Relaxed structures: ZrAg4

The outermost plane of Ag on both faces of a (001) film of ZrAg4 was replaced by Cu, Cd or Au. The film has 10 atoms in its cell. They relaxed, at the in-plane lattice that an earlier step gave it.

A (001) film of ZrAg4, about 14 Å thick ({110} on the underlying cubic axes), relaxed in PBEsol:
10
Lattice="4.1498 0 0 0 2.9094 0 0 0 26.0942" pbc="T T F"
Ag 2.075 1.455 6.593
Ag 0 0 7.865
Zr 2.075 1.455 9.398
Ag 0 0 10.919
Ag 2.075 1.455 12.33
Ag 0 0 13.765
Ag 2.075 1.455 15.175
Zr 0 0 16.696
Ag 2.075 1.455 18.23
Ag 0 0 19.501

A (001) film of ZrAg4, about 14 Å thick ({110} on the underlying cubic axes), with Cu for the outermost Ag, relaxed in PBEsol:
10
Lattice="4.1498 0 0 0 2.9094 0 0 0 25.9078" pbc="T T F"
Cu 2.075 1.455 6.764
Ag 0 0 7.677
Zr 2.075 1.455 9.299
Ag 0 0 10.821
Ag 2.075 1.455 12.24
Ag 0 0 13.668
Ag 2.075 1.455 15.087
Zr 0 0 16.609
Ag 2.075 1.455 18.231
Cu 0 0 19.144

A (001) film of ZrAg4, about 14 Å thick ({110} on the underlying cubic axes), with Cd for the outermost Ag, relaxed in PBEsol:
10
Lattice="4.1498 0 0 0 2.9094 0 0 0 25.9078" pbc="T T F"
Cd 2.075 1.455 6.286
Ag 0 0 7.697
Zr 2.075 1.455 9.327
Ag 0 0 10.826
Ag 2.075 1.455 12.241
Ag 0 0 13.666
Ag 2.075 1.455 15.082
Zr 0 0 16.581
Ag 2.075 1.455 18.211
Cd 0 0 19.622

A (001) film of ZrAg4, about 14 Å thick ({110} on the underlying cubic axes), with Au for the outermost Ag, relaxed in PBEsol:
10
Lattice="4.1498 0 0 0 2.9094 0 0 0 25.9078" pbc="T T F"
Au 2.075 1.455 6.567
Ag 0 0 7.787
Zr 2.075 1.455 9.308
Ag 0 0 10.828
Ag 2.075 1.455 12.239
Ag 0 0 13.669
Ag 2.075 1.455 15.08
Zr 0 0 16.599
Ag 2.075 1.455 18.121
Au 0 0 19.34
